Computed properties of V2AuGa (P4/mmm)

This crystal was modelled from Re2AgAl (P4/mmm; itself made from MnZn by substitution) by replacing Al by Ga, then replacing Ag by Au, then replacing Re by V.

How was it computed?
We optimised the atoms and lattice with plane-wave PBEsol in GPAW, keeping the symmetry. For comparison we relaxed it with revPBE (VASP).

Computing times, on virtual CPUs of a shared server
Method | k-points | One run
PBEsol (GPAW) | 12×12×5 | 61 s on 2 CPUs
revPBE (VASP) | 12×12×5 | not given
One run is the wall time to compute the 4-atom cell from scratch, at fixed geometry with those k-points, plus any analysis of its bands, orbitals and charges, which differs between methods.

The cell's proportions changed by 37% as it relaxed. The properties listed below are for a state without spin. A further run found that under PBEsol a magnetic state lies lower, so the missing moment comes from the set-up and isn't that functional's prediction. The Fermi velocity is from interpolated bands, which at times puts it 10 to 20% too low. The density of states is a broadened average over interpolated bands, and can be 20% or more from the value at the Fermi level itself.

Where are the atoms?
The crystal is tetragonal (P4/mmm). Its primitive cell in POSCAR format:
V2AuGa
1.0
2.6801 0 0
0 2.6801 0
0 0 8.0022
Ga Au V
1 1 2
Direct
0.5 0.5 0.5
0.5 0.5 0
0 0 0.7396
0 0 0.2604

What does the calculation predict?
Property | Method and value
Formation energy (eV/atom) | PBEsol gives −0.117, revPBE gives −0.079
Volume per atom (Å³) | PBEsol gives 14.37, revPBE gives 15.04
Density of states at E_F (states/eV per atom) | PBEsol gives 0.89, revPBE gives 0.93
Mean Fermi velocity (10⁵ m/s) | PBEsol gives 2.5, revPBE gives 2.5

It has no band gap in PBEsol, and the states at the Fermi level are mainly V d. The machine-learned potential MACE-MPA-0 has no result, as it relaxes the parent to another structure.